Relaxed structures: LiMgVO4

In LiMgVO4, every Li atom was replaced by Na or K. Each began in the structure of LiMgVO4, and the atoms and the lattice relaxed within its symmetry.

LiMgVO4 (Cmcm), relaxed in r2SCAN (VASP):
{"group": "Cmcm", "cell": {"a": 5.621, "b": 8.558, "c": 6.217}, "sites": [["Li", "4c", 0, 0.3362, 0.75], ["Mg", "4a", 0, 0, 0], ["O", "8f", 0, 0.2403, 0.0291], ["O", "8g", 0.2452, 0.4807, 0.25], ["V", "4c", 0, 0.3545, 0.25]]}

LiMgVO4 (Cmcm), relaxed in MS1 (VASP):
{"group": "Cmcm", "cell": {"a": 5.653, "b": 8.588, "c": 6.23}, "sites": [["Li", "4c", 0, 0.336, 0.75], ["Mg", "4a", 0, 0, 0], ["O", "8f", 0, 0.2409, 0.0277], ["O", "8g", 0.2447, 0.4813, 0.25], ["V", "4c", 0, 0.3549, 0.25]]}

NaMgVO4 (Cmcm), relaxed in r2SCAN (VASP):
{"group": "Cmcm", "cell": {"a": 5.6, "b": 8.773, "c": 6.744}, "sites": [["Mg", "4a", 0, 0, 0], ["Na", "4c", 0, 0.3173, 0.75], ["O", "8f", 0, 0.2267, 0.053], ["O", "8g", 0.2463, 0.0392, 0.75], ["V", "4c", 0, 0.3442, 0.25]]}

NaMgVO4 (Cmcm), relaxed in MS1 (VASP):
{"group": "Cmcm", "cell": {"a": 5.639, "b": 8.818, "c": 6.767}, "sites": [["Mg", "4a", 0, 0, 0], ["Na", "4c", 0, 0.3179, 0.75], ["O", "8f", 0, 0.2269, 0.0528], ["O", "8g", 0.2468, 0.0388, 0.75], ["V", "4c", 0, 0.3449, 0.25]]}

KMgVO4 (Cmcm), unstable to distortion according to a learned potential, relaxed in PBEsol (VASP):
{"group": "Cmcm", "cell": {"a": 5.633, "b": 9.195, "c": 7.148}, "sites": [["K", "4c", 0, 0.323, 0.75], ["Mg", "4a", 0, 0, 0], ["O", "8f", 0, 0.211, 0.0676], ["O", "8g", 0.2478, 0.0609, 0.75], ["V", "4c", 0, 0.328, 0.25]]}

KMgVO4 (Cmcm), unstable to distortion according to a learned potential, relaxed in MS1 (VASP):
{"group": "Cmcm", "cell": {"a": 5.723, "b": 9.263, "c": 7.237}, "sites": [["K", "4c", 0, 0.3239, 0.75], ["Mg", "4a", 0, 0, 0], ["O", "8f", 0, 0.2079, 0.0683], ["O", "8g", 0.2489, 0.4356, 0.25], ["V", "4c", 0, 0.3249, 0.25]]}
